Relaxed structures: Zr3GeO8

In Zr3GeO8, one Zr atom in 6 (8-fold site) was replaced by Na or Sr. All runs used one cell of 24 atoms, in which the atoms and the lattice relaxed.

Zr3GeO8 (I-42m), relaxed in r2SCAN+D3(BJ)-ATM:
{"group": "I-42m", "cell": {"a": 5.007, "c": 10.468}, "sites": [["Ge", "2b", 0, 0, 0.5], ["O", "8i", 0.1963, 0.1963, 0.8405], ["O", "8i", 0.2132, 0.2132, 0.589], ["Zr", "2a", 0, 0, 0], ["Zr", "4d", 0, 0.5, 0.25]]}

Zr3GeO8 (I-42m), relaxed in PBE0:
{"group": "I-42m", "cell": {"a": 5.001, "c": 10.455}, "sites": [["Ge", "2a", 0, 0, 0], ["O", "8i", 0.1963, 0.1963, 0.3403], ["O", "8i", 0.2134, 0.2134, 0.0889], ["Zr", "2b", 0, 0, 0.5], ["Zr", "4d", 0, 0.5, 0.25]]}

Na substituting for Zr (8-fold site) in Zr3GeO8 (I-42m), 1 in 6, spin-polarized, relaxed in r2SCAN:
{"group": "Amm2", "cell": {"a": 7.149, "b": 7.336, "c": 10.229}, "sites": [["Ge", "2a", 0, 0, 0.5033], ["Ge", "2b", 0.5, 0, 0.0231], ["Na", "2a", 0, 0, 0.9985], ["O", "4c", 0.213, 0, 0.4126], ["O", "4c", 0.2444, 0, 0.1495], ["O", "4c", 0.3075, 0, 0.6692], ["O", "4c", 0.3098, 0, 0.9029], ["O", "4d", 0, 0.201, 0.5996], ["O", "4d", 0, 0.2217, 0.8372], ["O", "4e", 0.5, 0.1883, 0.3377], ["O", "4e", 0.5, 0.2282, 0.0846], ["Zr", "2b", 0.5, 0, 0.4993], ["Zr", "8f", 0.2502, 0.2444, 0.2473]]}

Na substituting for Zr (8-fold site) in Zr3GeO8 (I-42m), 1 in 6, spin-polarized, relaxed in PBEsol:
{"group": "Amm2", "cell": {"a": 7.197, "b": 7.193, "c": 10.315}, "sites": [["Ge", "2a", 0, 0, 0.5025], ["Ge", "2b", 0.5, 0, 0.0011], ["Na", "2a", 0, 0, 0.002], ["O", "4c", 0.2156, 0, 0.4155], ["O", "4c", 0.2272, 0, 0.1614], ["O", "4c", 0.3032, 0, 0.8947], ["O", "4c", 0.3077, 0, 0.6595], ["O", "4d", 0, 0.1982, 0.606], ["O", "4d", 0, 0.2265, 0.8422], ["O", "4e", 0.5, 0.1885, 0.3369], ["O", "4e", 0.5, 0.2195, 0.0824], ["Zr", "2b", 0.5, 0, 0.4982], ["Zr", "8f", 0.2461, 0.2475, 0.2497]]}

Na substituting for Zr (8-fold site) in Zr3GeO8 (I-42m), 1 in 6, spin-polarized, relaxed in r2SCAN+D3(BJ)-ATM:
{"group": "Amm2", "cell": {"a": 7.138, "b": 7.322, "c": 10.195}, "sites": [["Ge", "2a", 0, 0, 0.5032], ["Ge", "2b", 0.5, 0, 0.023], ["Na", "2a", 0, 0, 0.9986], ["O", "4c", 0.213, 0, 0.4122], ["O", "4c", 0.2442, 0, 0.1489], ["O", "4c", 0.3071, 0, 0.669], ["O", "4c", 0.3095, 0, 0.9026], ["O", "4d", 0, 0.2012, 0.5997], ["O", "4d", 0, 0.2216, 0.838], ["O", "4e", 0.5, 0.1884, 0.3379], ["O", "4e", 0.5, 0.2283, 0.0847], ["Zr", "2b", 0.5, 0, 0.4994], ["Zr", "8f", 0.25, 0.2443, 0.2474]]}

Na substituting for Zr (8-fold site) in Zr3GeO8 (I-42m), 1 in 6, spin-polarized, relaxed in PBE0:
{"group": "Amm2", "cell": {"a": 7.094, "b": 7.366, "c": 10.214}, "sites": [["Ge", "2a", 0, 0, 0.5032], ["Ge", "2b", 0.5, 0, 0.0352], ["Na", "2a", 0, 0, 0.9981], ["O", "4c", 0.2126, 0, 0.411], ["O", "4c", 0.2566, 0, 0.1466], ["O", "4c", 0.3067, 0, 0.6709], ["O", "4c", 0.3134, 0, 0.906], ["O", "4d", 0, 0.2023, 0.5981], ["O", "4d", 0, 0.2202, 0.8342], ["O", "4e", 0.5, 0.19, 0.3382], ["O", "4e", 0.5, 0.2335, 0.0858], ["Zr", "2b", 0.5, 0, 0.4993], ["Zr", "8f", 0.2528, 0.2457, 0.2457]]}

Sr substituting for Zr (8-fold site) in Zr3GeO8 (I-42m), 1 in 6, spin-polarized, relaxed in r2SCAN:
{"group": "Amm2", "cell": {"a": 7.18, "b": 7.158, "c": 10.963}, "sites": [["Ge", "2a", 0, 0, 0.5085], ["Ge", "2b", 0.5, 0, 0.9884], ["O", "4c", 0.2148, 0, 0.4281], ["O", "4c", 0.2201, 0, 0.1763], ["O", "4c", 0.3044, 0, 0.8892], ["O", "4c", 0.3178, 0, 0.6579], ["O", "4d", 0, 0.1938, 0.6094], ["O", "4d", 0, 0.2269, 0.8389], ["O", "4e", 0.5, 0.1789, 0.3318], ["O", "4e", 0.5, 0.2137, 0.0695], ["Sr", "2a", 0, 0, 0.0045], ["Zr", "2b", 0.5, 0, 0.4968], ["Zr", "8f", 0.2415, 0.2472, 0.7499]]}

Sr substituting for Zr (8-fold site) in Zr3GeO8 (I-42m), 1 in 6, spin-polarized, relaxed in PBEsol:
{"group": "Amm2", "cell": {"a": 7.159, "b": 7.188, "c": 10.716}, "sites": [["Ge", "2a", 0, 0, 0.5067], ["Ge", "2b", 0.5, 0, 0.9922], ["O", "4c", 0.2156, 0, 0.4226], ["O", "4c", 0.2243, 0, 0.174], ["O", "4c", 0.3013, 0, 0.8914], ["O", "4c", 0.313, 0, 0.6558], ["O", "4d", 0, 0.1962, 0.6076], ["O", "4d", 0, 0.2297, 0.8379], ["O", "4e", 0.5, 0.1878, 0.3355], ["O", "4e", 0.5, 0.215, 0.0767], ["Sr", "2a", 0, 0, 0.0038], ["Zr", "2b", 0.5, 0, 0.4953], ["Zr", "8f", 0.2485, 0.247, 0.7497]]}

Sr substituting for Zr (8-fold site) in Zr3GeO8 (I-42m), 1 in 6, spin-polarized, relaxed in r2SCAN+D3(BJ)-ATM:
{"group": "Amm2", "cell": {"a": 7.17, "b": 7.149, "c": 10.919}, "sites": [["Ge", "2a", 0, 0, 0.508], ["Ge", "2b", 0.5, 0, 0.9893], ["O", "4c", 0.215, 0, 0.4274], ["O", "4c", 0.2208, 0, 0.1754], ["O", "4c", 0.3045, 0, 0.8895], ["O", "4c", 0.3171, 0, 0.6578], ["O", "4d", 0, 0.1939, 0.6092], ["O", "4d", 0, 0.2274, 0.8392], ["O", "4e", 0.5, 0.1794, 0.3322], ["O", "4e", 0.5, 0.2139, 0.0704], ["Sr", "2a", 0, 0, 0.0043], ["Zr", "2b", 0.5, 0, 0.4969], ["Zr", "8f", 0.2417, 0.2473, 0.7498]]}

Sr substituting for Zr (8-fold site) in Zr3GeO8 (I-42m), 1 in 6, spin-polarized, relaxed in PBE0:
{"group": "Amm2", "cell": {"a": 7.157, "b": 7.099, "c": 11.106}, "sites": [["Ge", "2a", 0, 0, 0.5101], ["Ge", "2b", 0.5, 0, 0.9831], ["O", "4c", 0.2146, 0, 0.4315], ["O", "4c", 0.2152, 0, 0.1787], ["O", "4c", 0.3037, 0, 0.8857], ["O", "4c", 0.3287, 0, 0.6599], ["O", "4d", 0, 0.1914, 0.6135], ["O", "4d", 0, 0.2266, 0.8403], ["O", "4e", 0.5, 0.1651, 0.3271], ["O", "4e", 0.5, 0.2136, 0.0629], ["Sr", "2a", 0, 0, 0.0053], ["Zr", "2b", 0.5, 0, 0.4962], ["Zr", "8f", 0.2379, 0.2485, 0.7516]]}
